Computed properties of AgTlTe (Cmcm)

This crystal was built from AgTlTe (Pnma) by relaxing it anew from a structure of space group Cmcm.

We optimised the atoms and lattice with plane-wave r2SCAN in our DFT code, keeping the symmetry. We then ran the hybrid HSE06 (our DFT code) on the result. For comparison we relaxed it with PBEsol (our DFT code) and the machine-learned potential MACE-MPA-0.

Computing times, on virtual CPUs of a shared Intel Xeon server
Method | k-points | One run
r2SCAN (our DFT code) | 6×6×5 | 1.8 min on 1 CPU
r2SCAN (VASP) | 6×6×5 | not given
PBEsol (our DFT code) | 6×6×5 | 26 s on 1 CPU
r2SCAN+SOC (our DFT code) | 6×6×5 | 3.9 min on 2 CPUs
HSE06 (our DFT code) | 4×4×3 | 1.9 min on 1 CPU
M06-SX (VASP) | 4×4×3 | not given
MACE-MPA-0 | n/a | under 1 s on 1 CPU
One run is the wall time to compute the 6-atom cell from scratch, at fixed geometry with those k-points, plus any analysis of its bands, orbitals and charges, which differs between methods. Semilocal runs correct the energies, forces and stresses of HSE06 (our DFT code) and M06-SX (VASP) for a coarse k-mesh, and a single run's time leaves them out.

A machine-learned potential finds that this structure, once disturbed, distorts and gains at least 13 meV per atom. Spin-orbit coupling is left out of the properties listed below, though the crystal holds Te and Tl. The HSE06 k-mesh is coarse, which can put its gap about 0.1 eV off.

Band gap (eV): r2SCAN gives 0.72, HSE06 gives 0.82, PBEsol gives 0.23
Formation energy (eV/atom): r2SCAN gives −0.251, PBEsol gives −0.159, MACE-MPA-0 gives −0.233
Volume per atom (Å³): r2SCAN gives 28.77, PBEsol gives 26.55, MACE-MPA-0 gives 29.92
Harmonic-mean electron mass (m_e): r2SCAN gives 0.132, HSE06 gives 0.121
Harmonic-mean hole mass (m_e): r2SCAN gives 0.40, HSE06 gives 0.36
Highest TO phonon at Γ (cm⁻¹): PBEsol gives 114, MACE-MPA-0 gives 95

In r2SCAN the gap is indirect; the valence edge is mainly Te p; the conduction edge is mainly Tl p and Te s.

At 0 K, PBEsol finds a vibration that is very soft or unstable. In r2SCAN another structure, of space group Pnma, lies 12 meV/atom lower.

data_AgTlTe
_symmetry_space_group_name_H-M 'Cmcm'
_symmetry_Int_Tables_number 63
_cell_length_a 4.629
_cell_length_b 15.684
_cell_length_c 4.755
_cell_angle_alpha 90
_cell_angle_beta 90
_cell_angle_gamma 90
loop_
_atom_site_label
_atom_site_fract_x
_atom_site_fract_y
_atom_site_fract_z
Ag1 0 0.2522 0.25
Te1 0 0.6385 0.25
Tl1 0 0.0824 0.75